Relaxed structures: Pb2SiO4

Hydrostatic pressure was applied to Pb2SiO4. The atoms and the lattice relaxed at each pressure.

Pb2SiO4 (Pnma), relaxed in PBEsol (Quantum ESPRESSO):
{"group": "Pnma", "cell": {"a": 7.322, "b": 5.511, "c": 10.344}, "sites": [["O", "4c", 0.0088, 0.25, 0.0967], ["O", "4c", 0.2302, 0.25, 0.5805], ["O", "8d", 0.1996, 0.5001, 0.367], ["Pb", "4c", 0.0117, 0.75, 0.2192], ["Pb", "4c", 0.1832, 0.75, 0.5599], ["Si", "4c", 0.2114, 0.75, 0.9257]]}

Pb2SiO4 (Pnma), at 2.5 GPa, relaxed in r2SCAN (VASP):
{"group": "Pnma", "cell": {"a": 7.298, "b": 5.504, "c": 10.203}, "sites": [["O", "4c", 0.0081, 0.25, 0.0931], ["O", "4c", 0.2255, 0.25, 0.5809], ["O", "8d", 0.1992, 0.0009, 0.3656], ["Pb", "4c", 0.0117, 0.75, 0.2183], ["Pb", "4c", 0.1824, 0.75, 0.5623], ["Si", "4c", 0.2129, 0.75, 0.9255]]}

Pb2SiO4 (Pnma), at 2.5 GPa, relaxed in PBEsol (Quantum ESPRESSO):
{"group": "Pnma", "cell": {"a": 7.214, "b": 5.492, "c": 10.068}, "sites": [["O", "4c", 0.0069, 0.25, 0.0901], ["O", "4c", 0.2151, 0.25, 0.5823], ["O", "8d", 0.1946, 0.0003, 0.3631], ["Pb", "4c", 0.0023, 0.75, 0.2113], ["Pb", "4c", 0.1753, 0.75, 0.564], ["Si", "4c", 0.2175, 0.75, 0.9255]]}

Pb2SiO4 (Pnma), at 5 GPa, relaxed in r2SCAN (VASP):
{"group": "Pnma", "cell": {"a": 7.215, "b": 5.479, "c": 10.012}, "sites": [["O", "4c", 0.0064, 0.25, 0.0901], ["O", "4c", 0.2158, 0.25, 0.5821], ["O", "8d", 0.1949, 0.0009, 0.3631], ["Pb", "4c", 0.0047, 0.75, 0.2132], ["Pb", "4c", 0.1773, 0.75, 0.5656], ["Si", "4c", 0.2173, 0.75, 0.9251]]}

Pb2SiO4 (Pnma), at 5 GPa, relaxed in PBEsol (Quantum ESPRESSO):
{"group": "Pnma", "cell": {"a": 7.154, "b": 5.457, "c": 9.902}, "sites": [["O", "4c", 0.0058, 0.25, 0.0893], ["O", "4c", 0.2089, 0.25, 0.5831], ["O", "8d", 0.1909, 0.0001, 0.3611], ["Pb", "4c", 0.0019, 0.25, 0.7928], ["Pb", "4c", 0.1708, 0.75, 0.5675], ["Si", "4c", 0.2204, 0.75, 0.9247]]}

Pb2SiO4 (Pnma), at 7.5 GPa, relaxed in r2SCAN (VASP):
{"group": "Pnma", "cell": {"a": 7.159, "b": 5.45, "c": 9.873}, "sites": [["O", "4c", 0.0053, 0.25, 0.0897], ["O", "4c", 0.2104, 0.25, 0.5828], ["O", "8d", 0.1915, 0.0007, 0.3614], ["Pb", "4c", 0.0005, 0.75, 0.2098], ["Pb", "4c", 0.1737, 0.75, 0.5686], ["Si", "4c", 0.2199, 0.75, 0.9245]]}

Pb2SiO4 (Pnma), at 7.5 GPa, relaxed in PBEsol (Quantum ESPRESSO):
{"group": "Pnma", "cell": {"a": 7.112, "b": 5.419, "c": 9.771}, "sites": [["O", "4c", 0.0042, 0.25, 0.0911], ["O", "4c", 0.2066, 0.25, 0.5842], ["O", "8d", 0.1866, 0.5004, 0.3602], ["Pb", "4c", 0.0051, 0.25, 0.7957], ["Pb", "4c", 0.168, 0.75, 0.5714], ["Si", "4c", 0.2228, 0.75, 0.924]]}
